Relaxed structures: W3Ta3PtAg

Biaxial strain was applied to W3Ta3PtAg in the (001) plane. Positive strain is tensile. Indices refer to the conventional cell of the ordered crystal (Pmmm). The atoms and the rest of the lattice relaxed, so that the only stress is the imposed one.

W3Ta3PtAg (Pmmm), -0.75% biaxial strain in the (001) plane, relaxed in r2SCAN:
{"group": "Pmmm", "cell": {"a": 3.407, "b": 4.384, "c": 8.83}, "sites": [["Ag", "1a", 0, 0, 0], ["Pt", "1c", 0, 0, 0.5], ["Ta", "1h", 0.5, 0.5, 0.5], ["Ta", "2s", 0.5, 0, 0.2493], ["W", "1f", 0.5, 0.5, 0], ["W", "2r", 0, 0.5, 0.2456]]}

W3Ta3PtAg (Pmmm), -0.75% biaxial strain in the (001) plane, relaxed in PBEsol:
{"group": "Pmmm", "cell": {"a": 3.413, "b": 4.342, "c": 8.754}, "sites": [["Ag", "1a", 0, 0, 0], ["Pt", "1c", 0, 0, 0.5], ["Ta", "1h", 0.5, 0.5, 0.5], ["Ta", "2s", 0.5, 0, 0.2493], ["W", "1f", 0.5, 0.5, 0], ["W", "2r", 0, 0.5, 0.2458]]}

W3Ta3PtAg (Pmmm), -1.5% biaxial strain in the (001) plane, relaxed in r2SCAN:
{"group": "Pmmm", "cell": {"a": 3.382, "b": 4.351, "c": 8.898}, "sites": [["Ag", "1a", 0, 0, 0], ["Pt", "1c", 0, 0, 0.5], ["Ta", "1h", 0.5, 0.5, 0.5], ["Ta", "2s", 0.5, 0, 0.2489], ["W", "1f", 0.5, 0.5, 0], ["W", "2r", 0, 0.5, 0.2457]]}

W3Ta3PtAg (Pmmm), -1.5% biaxial strain in the (001) plane, relaxed in PBEsol:
{"group": "Pmmm", "cell": {"a": 3.387, "b": 4.31, "c": 8.821}, "sites": [["Ag", "1a", 0, 0, 0], ["Pt", "1c", 0, 0, 0.5], ["Ta", "1h", 0.5, 0.5, 0.5], ["Ta", "2s", 0.5, 0, 0.2488], ["W", "1f", 0.5, 0.5, 0], ["W", "2r", 0, 0.5, 0.246]]}

W3Ta3PtAg (Pmmm), -2.25% biaxial strain in the (001) plane, relaxed in r2SCAN:
{"group": "Pmmm", "cell": {"a": 3.356, "b": 4.318, "c": 8.965}, "sites": [["Ag", "1a", 0, 0, 0], ["Pt", "1c", 0, 0, 0.5], ["Ta", "1h", 0.5, 0.5, 0.5], ["Ta", "2s", 0.5, 0, 0.2484], ["W", "1f", 0.5, 0.5, 0], ["W", "2r", 0, 0.5, 0.2459]]}

W3Ta3PtAg (Pmmm), -2.25% biaxial strain in the (001) plane, relaxed in PBEsol:
{"group": "Pmmm", "cell": {"a": 3.361, "b": 4.277, "c": 8.889}, "sites": [["Ag", "1a", 0, 0, 0], ["Pt", "1c", 0, 0, 0.5], ["Ta", "1h", 0.5, 0.5, 0.5], ["Ta", "2s", 0.5, 0, 0.2484], ["W", "1f", 0.5, 0.5, 0], ["W", "2r", 0, 0.5, 0.2462]]}

W3Ta3PtAg (Pmmm), -2.25% biaxial strain in the (001) plane, other dimensions held, relaxed in r2SCAN:
{"group": "Pmmm", "cell": {"a": 3.356, "b": 4.318, "c": 8.76}, "sites": [["Ag", "1a", 0, 0, 0], ["Pt", "1c", 0, 0, 0.5], ["Ta", "1h", 0.5, 0.5, 0.5], ["Ta", "2s", 0.5, 0, 0.2487], ["W", "1f", 0.5, 0.5, 0], ["W", "2r", 0, 0.5, 0.246]]}

W3Ta3PtAg (Pmmm), -2.25% biaxial strain in the (001) plane, other dimensions held, relaxed in PBEsol:
{"group": "Pmmm", "cell": {"a": 3.361, "b": 4.277, "c": 8.685}, "sites": [["Ag", "1a", 0, 0, 0], ["Pt", "1c", 0, 0, 0.5], ["Ta", "1h", 0.5, 0.5, 0.5], ["Ta", "2s", 0.5, 0, 0.2487], ["W", "1f", 0.5, 0.5, 0], ["W", "2r", 0, 0.5, 0.2462]]}
